Computed properties of RbCuH2O2 (C2)

RbCuH2O2 was built from KLiH2O2 (C2; itself made from LiOH by substitution) by replacing Li by Cu, then replacing K by Rb.

How was it computed?
Our DFT code relaxed the cell in PBEsol, with our DFT code's soft PAW datasets, plane waves to 420 eV, Gaussian smearing of 0.02 eV. That geometry also served for the hybrid HSE06 (our DFT code) and local-orbital PBE+U+D3(BJ) (SIESTA; U = 5.5 eV on Cu 3d). A copy was also relaxed with the machine-learned potential MACE-MPA-0+D3(BJ).

Computing times, on virtual CPUs of a shared Intel Xeon (Granite Rapids) server
Method | k-points | One run
PBEsol (our DFT code) | 6×6×7 | 59 s on 1 CPU
PBE+U+D3(BJ) (SIESTA) | 6×6×7 | not given
r2SCAN (our DFT code) | 6×6×7 | 3.2 min on 1 CPU
HSE06 (our DFT code) | 3×3×4 | 44 s on 1 CPU
MACE-MPA-0+D3(BJ) | n/a | under 1 s on 1 CPU
One run is the wall time to compute the 6-atom cell from scratch, at fixed geometry with those k-points, plus any analysis of its bands, orbitals and charges, which differs between methods.

A machine-learned potential finds that this structure, once disturbed, distorts and gains at least 41 meV per atom.

Where are the atoms?
The crystal is monoclinic, C2 (No. 5), with a = 7.481 Å, b = 6.282 Å, c = 4.219 Å, β = 108.7°. Its sites are H 4c (0.278, 0.479, 0.055); Cu 2b (0, 0.840, 1/2); O 4c (0.276, 0.343, 0.169); Rb 2b (0, 0.339, 1/2).

What does the calculation predict?
Property | Method and value
Band gap (eV) | PBEsol gives 2.26, HSE06 gives 4.08, PBE+U+D3(BJ) gives 2.70
Formation energy (eV/atom) | PBEsol gives −0.971, MACE-MPA-0+D3(BJ) gives −1.077
Volume per atom (Å³) | PBEsol gives 15.65, MACE-MPA-0+D3(BJ) gives 15.97
Harmonic-mean electron mass (m_e) | PBEsol gives 0.779, PBE+U+D3(BJ) gives 0.712
Highest TO phonon at Γ (cm⁻¹) | PBEsol gives 3554, MACE-MPA-0+D3(BJ) gives 3542

In PBEsol the gap is indirect; the valence edge is mainly Cu d and O p.

What is known of its stability?
At 0 K, PBEsol finds it unstable, with imaginary vibration at the zone centre (down to 112i cm⁻¹).